ZrSi4C3Ge2 (R3m)

ZrSi4C3Ge2 was derived from SnSi4C3Ge2 (R3m; itself made from SiC by substitution) by replacing Sn by Zr.

How was it computed?
rev-vdW-DF2: plane-wave DFT (VASP), gave the structure

Computing times, on virtual CPUs of a shared server
Method | k-points | One run
rev-vdW-DF2 (VASP) | 11×11×11 | 2.4 min on 6 CPUs
r2SCAN (VASP) | 11×11×11 | 18 min on 2 CPUs
One run is the wall time to compute the 10-atom cell from scratch, at fixed geometry with those k-points, plus any analysis of its bands, orbitals and charges, which differs between methods.

A machine-learned potential finds that this structure, once disturbed, distorts and gains at least 70 meV per atom. The density of states is a broadened average over interpolated bands, and can be 20% or more from the value at the Fermi level itself. The formation energy's elemental references include diamond-cubic C.

What does the calculation predict?
Method | Formation energy (eV/atom) | Volume per atom (Å³) | Density of states at E_F (states/eV per atom)
rev-vdW-DF2 | 0.035 | 14.35 | 0.28

It has no band gap in rev-vdW-DF2. The tight-binding model GFN1-xTB has no result, as it relaxes the crystal to another structure.

What is known of its stability?
In rev-vdW-DF2 it is unstable against its elements.

Where are the atoms?
The crystal is trigonal (R3m). Its primitive cell in JSON:
{"lattice_angstrom": [[1.5363, 2.661, 0.0], [-1.5363, 2.661, 0.0], [0.0, -1.774, 17.5554]], "species": ["C", "C", "C", "Si", "Si", "Si", "Si", "Ge", "Ge", "Zr"], "fractional": [[0.0015, 0.0015, 0.0045], [0.6205, 0.6205, 0.8616], [0.3829, 0.3829, 0.1486], [0.9648, 0.9648, 0.8945], [0.1516, 0.1516, 0.4547], [0.7278, 0.7278, 0.1835], [0.3464, 0.3464, 0.0392], [0.2003, 0.2003, 0.6009], [0.7754, 0.7754, 0.3263], [0.5787, 0.5787, 0.7362]]}